Relaxed structures: Cs2AgBiBr6

In Cs2AgBiBr6, one Ag atom in 4 was replaced by Na, K or Cd. All runs used one cell of 40 atoms, in which the atoms and the lattice relaxed.

Na substituting for Ag in Cs2AgBiBr6 (Fm-3m), 1 in 4, relaxed in PBEsol (VASP):
{"group": "Pm-3m", "cell": {"a": 11.227}, "sites": [["Ag", "3d", 0, 0, 0.5], ["Bi", "1a", 0, 0, 0], ["Bi", "3c", 0, 0.5, 0.5], ["Br", "6e", 0, 0, 0.2535], ["Br", "6f", 0.25, 0.5, 0.5], ["Br", "12h", 0, 0.2462, 0.5], ["Cs", "8g", 0.2492, 0.2492, 0.2492], ["Na", "1b", 0.5, 0.5, 0.5]]}

K substituting for Ag in Cs2AgBiBr6 (Fm-3m), 1 in 4, relaxed in PBEsol (VASP):
{"group": "Pm-3m", "cell": {"a": 11.326}, "sites": [["Ag", "3d", 0, 0, 0.5], ["Bi", "1a", 0, 0, 0], ["Bi", "3c", 0, 0.5, 0.5], ["Br", "6e", 0, 0, 0.2525], ["Br", "6f", 0.2435, 0.5, 0.5], ["Br", "12h", 0, 0.2464, 0.5], ["Cs", "8g", 0.247, 0.247, 0.247], ["K", "1b", 0.5, 0.5, 0.5]]}

Cd substituting for Ag in Cs2AgBiBr6 (Fm-3m), 1 in 4, spin-polarized, relaxed in PBEsol (VASP):
{"group": "Pm-3m", "cell": {"a": 11.233}, "sites": [["Ag", "3d", 0, 0, 0.5], ["Bi", "1a", 0, 0, 0], ["Bi", "3c", 0, 0.5, 0.5], ["Br", "6e", 0, 0, 0.2539], ["Br", "6f", 0.2538, 0.5, 0.5], ["Br", "12h", 0, 0.2463, 0.5], ["Cd", "1b", 0.5, 0.5, 0.5], ["Cs", "8g", 0.2461, 0.2461, 0.2461]]}
